Monoclinic Sc2ZrSiO7 from first principles

Sc2ZrSiO7 was derived from Sc2TiSiO7 (Cm; itself made from Sc2Si2O7 by substitution) by replacing Ti by Zr.

Method
PBE: plane-wave DFT (VASP), gave the structure
SevenNet-l3i5: machine-learned potential, relaxed for itself

Computing times, on virtual CPUs of a shared server
Method | k-points | One run
PBE (VASP) | 5×5×6 | 6.4 min on 1 CPU
SevenNet-l3i5 | n/a | 1.1 s on 1 CPU
One run is the wall time to compute the 11-atom cell from scratch, at fixed geometry with those k-points, plus any analysis of its bands, orbitals and charges, which differs between methods.

In PBE, the conduction edge lies off the points of symmetry and was only roughly located, which at times puts the electron mass 10% or more off.

Structure
{"space_group": "Cm (No. 8)", "abc_angstrom": [6.61, 8.754, 5.244], "angles": [90, 102.4, 90], "sites": [["O", "4b", 0.2403, 0.1846, 0.1842], ["O", "4b", 0.2716, 0.3433, 0.7734], ["O", "2a", 0.9793, 0, 0.4765], ["O", "2a", 0.4078, 0, 0.7866], ["O", "2a", 0.5773, 0, 0.3275], ["Si", "2a", 0.7706, 0, 0.594], ["Sc", "4b", 0.4914, 0.1949, 0.9956], ["Zr", "2a", 0.2585, 0, 0.4089]]}

Zr has 5 O at 1.95 to 2.24 Å; Sc has 6 O at 2.02 to 2.42 Å; Si has 4 O at 1.63 to 1.68 Å.

Properties
Property | PBE | SevenNet-l3i5
Band gap (eV) | 4.39 | n/a
Formation energy (eV/atom) | −3.270 | −3.227
Volume per atom (Å³) | 13.47 | 13.52
Bulk modulus (GPa) | n/a | 115
Harmonic-mean electron mass (m_e) | 2.173 | n/a

In PBE the gap is indirect; the valence edge is mainly O p; the conduction edge is mainly Sc d.

Stability
At 0 K, SevenNet-l3i5 finds no imaginary vibration at the zone centre.